Relaxed structures: ZnGeO3

In ZnGeO3, one Ge atom in 8 was replaced by P, Co or Cu. All runs used one cell of 40 atoms, in which the atoms and the lattice relaxed.

ZnGeO3 (R-3), relaxed in GAM (VASP):
{"group": "R-3", "cell": {"a": 5.067, "c": 14.227}, "sites": [["Ge", "6c", 0, 0, 0.3441], ["O", "18f", 0.0144, 0.637, 0.9247], ["Zn", "6c", 0, 0, 0.1311]]}

P substituting for Ge in ZnGeO3 (R-3), 1 in 8, relaxed in r2SCAN (our DFT code):
{"group": "R3", "cell": {"a": 9.916, "c": 13.969}, "sites": [["Ge", "3a", 0, 0, 0.3433], ["Ge", "9b", 0.0024, 0.5001, 0.3426], ["Ge", "9b", 0.1658, 0.8315, 0.9891], ["O", "9b", 0.0052, 0.8174, 0.0741], ["O", "9b", 0.0081, 0.3201, 0.076], ["O", "9b", 0.012, 0.1522, 0.6001], ["O", "9b", 0.0133, 0.8653, 0.7406], ["O", "9b", 0.0232, 0.6778, 0.5887], ["O", "9b", 0.1479, 0.4719, 0.5881], ["O", "9b", 0.1592, 0.0125, 0.2572], ["O", "9b", 0.1743, 0.1548, 0.4096], ["P", "3a", 0, 0, 0.663], ["Zn", "3a", 0, 0, 0.1337], ["Zn", "3a", 0, 0, 0.8749], ["Zn", "9b", 0.168, 0.3381, 0.1997], ["Zn", "9b", 0.1684, 0.8297, 0.4627]]}

P substituting for Ge in ZnGeO3 (R-3), 1 in 8, relaxed in PBEsol (our DFT code):
{"group": "R3", "cell": {"a": 9.945, "c": 13.94}, "sites": [["Ge", "3a", 0, 0, 0.3435], ["Ge", "9b", 0.0026, 0.5, 0.3427], ["Ge", "9b", 0.1656, 0.8313, 0.9887], ["O", "9b", 0.0055, 0.8177, 0.0746], ["O", "9b", 0.0088, 0.3206, 0.0767], ["O", "9b", 0.0119, 0.1521, 0.5999], ["O", "9b", 0.0133, 0.8659, 0.7415], ["O", "9b", 0.0234, 0.6785, 0.5878], ["O", "9b", 0.1482, 0.4718, 0.5873], ["O", "9b", 0.1588, 0.012, 0.2564], ["O", "9b", 0.1748, 0.1553, 0.4103], ["P", "3a", 0, 0, 0.6635], ["Zn", "3a", 0, 0, 0.1333], ["Zn", "3a", 0, 0, 0.8759], ["Zn", "9b", 0.168, 0.3386, 0.2], ["Zn", "9b", 0.1685, 0.8295, 0.4621]]}

P substituting for Ge in ZnGeO3 (R-3), 1 in 8, relaxed in GAM (VASP):
{"group": "R3", "cell": {"a": 10.105, "c": 14.367}, "sites": [["Ge", "3a", 0, 0, 0.3436], ["Ge", "9b", 0.0027, 0.5004, 0.3426], ["Ge", "9b", 0.1659, 0.8317, 0.9888], ["O", "9b", 0.0045, 0.8162, 0.073], ["O", "9b", 0.0073, 0.319, 0.075], ["O", "9b", 0.0118, 0.1498, 0.6022], ["O", "9b", 0.0135, 0.8672, 0.7395], ["O", "9b", 0.0237, 0.6777, 0.5896], ["O", "9b", 0.1473, 0.4714, 0.5891], ["O", "9b", 0.1597, 0.0129, 0.2583], ["O", "9b", 0.1742, 0.1542, 0.4088], ["P", "3a", 0, 0, 0.6636], ["Zn", "3a", 0, 0, 0.1322], ["Zn", "3a", 0, 0, 0.8751], ["Zn", "9b", 0.1691, 0.8295, 0.4603], ["Zn", "9b", 0.1691, 0.3397, 0.2015]]}

Co substituting for Ge in ZnGeO3 (R-3), 1 in 8, spin-polarized, relaxed in r2SCAN (our DFT code):
{"group": "R3", "cell": {"a": 9.951, "c": 13.811}, "sites": [["Co", "3a", 0, 0, 0.6473], ["Ge", "3a", 0, 0, 0.3446], ["Ge", "9b", 0.0006, 0.4996, 0.6562], ["Ge", "9b", 0.1662, 0.832, 0.6785], ["O", "9b", 0.0072, 0.3202, 0.0762], ["O", "9b", 0.0093, 0.8202, 0.0778], ["O", "9b", 0.0172, 0.854, 0.7448], ["O", "9b", 0.0208, 0.674, 0.5914], ["O", "9b", 0.024, 0.1801, 0.5881], ["O", "9b", 0.1551, 0.4808, 0.5918], ["O", "9b", 0.1592, 0.0143, 0.2574], ["O", "9b", 0.1743, 0.1525, 0.4104], ["Zn", "3a", 0, 0, 0.1321], ["Zn", "3a", 0, 0, 0.8603], ["Zn", "9b", 0.0018, 0.5015, 0.8667], ["Zn", "9b", 0.1669, 0.8314, 0.466]]}

Co substituting for Ge in ZnGeO3 (R-3), 1 in 8, spin-polarized, relaxed in PBEsol (our DFT code) (doubtful):
{"group": "R3", "cell": {"a": 9.937, "c": 13.795}, "sites": [["Co", "3a", 0, 0, 0.6605], ["Ge", "3a", 0, 0, 0.3437], ["Ge", "9b", 0.0004, 0.5003, 0.6558], ["Ge", "9b", 0.0026, 0.5012, 0.3435], ["O", "9b", 0.0069, 0.8184, 0.0763], ["O", "9b", 0.0081, 0.3197, 0.0772], ["O", "9b", 0.0114, 0.8552, 0.7433], ["O", "9b", 0.0215, 0.6746, 0.5886], ["O", "9b", 0.0218, 0.1719, 0.5911], ["O", "9b", 0.1525, 0.4772, 0.589], ["O", "9b", 0.1588, 0.0133, 0.2562], ["O", "9b", 0.1748, 0.153, 0.4103], ["Zn", "3a", 0, 0, 0.1316], ["Zn", "3a", 0, 0, 0.8652], ["Zn", "9b", 0.0011, 0.5004, 0.1329], ["Zn", "9b", 0.1673, 0.3361, 0.202]]}

Co substituting for Ge in ZnGeO3 (R-3), 1 in 8, spin-polarized, relaxed in GAM (VASP):
{"group": "R3", "cell": {"a": 10.159, "c": 14.181}, "sites": [["Co", "3a", 0, 0, 0.6449], ["Ge", "3a", 0, 0, 0.3454], ["Ge", "9b", 0.0009, 0.4994, 0.6555], ["Ge", "9b", 0.1658, 0.8317, 0.6794], ["O", "9b", 0.0069, 0.3194, 0.0753], ["O", "9b", 0.0096, 0.8199, 0.077], ["O", "9b", 0.019, 0.854, 0.7447], ["O", "9b", 0.0212, 0.6738, 0.5927], ["O", "9b", 0.0241, 0.1802, 0.5893], ["O", "9b", 0.1545, 0.4803, 0.5928], ["O", "9b", 0.1596, 0.0153, 0.2584], ["O", "9b", 0.1739, 0.1517, 0.4096], ["Zn", "3a", 0, 0, 0.1304], ["Zn", "3a", 0, 0, 0.8608], ["Zn", "9b", 0.0029, 0.5026, 0.8675], ["Zn", "9b", 0.1672, 0.8313, 0.464]]}

Cu substituting for Ge in ZnGeO3 (R-3), 1 in 8, spin-polarized, relaxed in r2SCAN (our DFT code):
{"group": "R3", "cell": {"a": 9.936, "c": 13.818}, "sites": [["Cu", "3a", 0, 0, 0.6576], ["Ge", "3a", 0, 0, 0.3439], ["Ge", "9b", 0.0003, 0.4994, 0.6564], ["Ge", "9b", 0.0008, 0.5011, 0.3436], ["O", "9b", 0.0068, 0.3184, 0.0762], ["O", "9b", 0.0075, 0.8191, 0.0763], ["O", "9b", 0.0115, 0.8504, 0.7437], ["O", "9b", 0.0211, 0.6726, 0.59], ["O", "9b", 0.0251, 0.18, 0.5883], ["O", "9b", 0.1537, 0.4793, 0.59], ["O", "9b", 0.1589, 0.0136, 0.2572], ["O", "9b", 0.1745, 0.1519, 0.4099], ["Zn", "3a", 0, 0, 0.1324], ["Zn", "3a", 0, 0, 0.8628], ["Zn", "9b", 0.0032, 0.5003, 0.1342], ["Zn", "9b", 0.1666, 0.8324, 0.202]]}

Cu substituting for Ge in ZnGeO3 (R-3), 1 in 8, spin-polarized, relaxed in PBEsol (our DFT code):
{"group": "R3", "cell": {"a": 9.965, "c": 13.793}, "sites": [["Cu", "3a", 0, 0, 0.6574], ["Ge", "3a", 0, 0, 0.3441], ["Ge", "9b", 0.0003, 0.4993, 0.6562], ["Ge", "9b", 0.0011, 0.5012, 0.3438], ["O", "9b", 0.0072, 0.3187, 0.0769], ["O", "9b", 0.0078, 0.8194, 0.0769], ["O", "9b", 0.0108, 0.8507, 0.7442], ["O", "9b", 0.0212, 0.673, 0.5893], ["O", "9b", 0.0252, 0.1799, 0.5878], ["O", "9b", 0.1541, 0.479, 0.5893], ["O", "9b", 0.1585, 0.0133, 0.2565], ["O", "9b", 0.175, 0.1521, 0.4106], ["Zn", "3a", 0, 0, 0.1317], ["Zn", "3a", 0, 0, 0.8631], ["Zn", "9b", 0.0033, 0.5004, 0.1337], ["Zn", "9b", 0.167, 0.8325, 0.2028]]}

Cu substituting for Ge in ZnGeO3 (R-3), 1 in 8, spin-polarized, relaxed in GAM (VASP):
{"group": "R3", "cell": {"a": 10.154, "c": 14.203}, "sites": [["Cu", "3a", 0, 0, 0.6562], ["Ge", "3a", 0, 0, 0.3442], ["Ge", "9b", 0.0001, 0.4992, 0.6562], ["Ge", "9b", 0.166, 0.8327, 0.6773], ["O", "9b", 0.0067, 0.3174, 0.0749], ["O", "9b", 0.0073, 0.8188, 0.0754], ["O", "9b", 0.0138, 0.85, 0.7439], ["O", "9b", 0.0209, 0.6717, 0.5917], ["O", "9b", 0.0277, 0.1848, 0.5881], ["O", "9b", 0.1536, 0.4801, 0.5912], ["O", "9b", 0.1591, 0.0145, 0.2582], ["O", "9b", 0.174, 0.1505, 0.409], ["Zn", "3a", 0, 0, 0.1308], ["Zn", "3a", 0, 0, 0.8628], ["Zn", "9b", 0.0002, 0.5009, 0.8705], ["Zn", "9b", 0.0044, 0.5003, 0.1323]]}
